Computed properties of Na4Y2ScInTe8 (C2/m)

This crystal was derived from Na2YScSe4 (P2/m) by replacing 50% of the Sc by In in an ordered pattern, then replacing Se by Te.

The geometry is from r2SCAN (VASP, 450 eV cutoff) under symmetry constraints. Single-point runs followed with the hybrid HSE06 (VASP). Values from PBEsol (GPAW) and the machine-learned potential MACE-MPA-0 follow a separate relaxation.

Computing times, on virtual CPUs of a shared Intel Xeon server
Method | k-points | One run
r2SCAN (VASP) | 4×4×4 | not given
r2SCAN (GPAW) | 4×4×4 | 23 min on 8 CPUs
PBEsol (GPAW) | 4×4×4 | 6.2 min on 8 CPUs
mBJ (VASP) | 4×4×4 | not given
r2SCAN-L (VASP) | 4×4×4 | not given
B1WC (VASP) | 2×2×2 | not given
HSE06 (VASP) | 2×2×2 | not given
MACE-MPA-0 | n/a | under 1 s on 1 CPU
One run is the wall time to compute the 16-atom cell from scratch, at fixed geometry with those k-points, plus any analysis of its bands, orbitals and charges, which differs between methods. Semilocal runs correct the energies, forces and stresses of HSE06 (VASP) for a coarse k-mesh, and a single run's time leaves them out.

Spin-orbit coupling is left out of the properties listed below, though the crystal holds Te. The HSE06 k-mesh is coarse, which can put its gap about 0.1 eV off.

{"space_group": "C2/m (No. 12)", "abc_angstrom": [15.094, 8.709, 9.028], "angles": [90, 123.86, 90], "sites": [["Na", "2a", 0, 0, 0], ["Na", "2b", 0, 0.5, 0], ["Na", "4e", 0.25, 0.25, 0], ["In", "2c", 0, 0, 0.5], ["Sc", "2d", 0, 0.5, 0.5], ["Te", "4i", 0.2415, 0, 0.733], ["Te", "4i", 0.2614, 0, 0.2705], ["Te", "8j", 0.0039, 0.2529, 0.2744], ["Y", "4f", 0.25, 0.25, 0.5]]}

Na has 6 Te at 3.20 to 3.29 Å; Y has 6 Te at 3.08 Å; Sc has 6 Te at 2.99 Å.

Method | Band gap (eV) | Formation energy (eV/atom) | Volume per atom (Å³) | Bulk modulus (GPa)
r2SCAN | 0.02 | −1.314 | 30.80 | n/a
HSE06 | 0.29 | n/a | n/a | n/a
PBEsol | 0.00 | −1.065 | 29.78 | n/a
MACE-MPA-0 | n/a | −1.109 | 31.42 | 26

The r2SCAN gap is so narrow that the bands may be crossed or inverted.

At 0 K, MACE-MPA-0 finds a vibration that is very soft or unstable.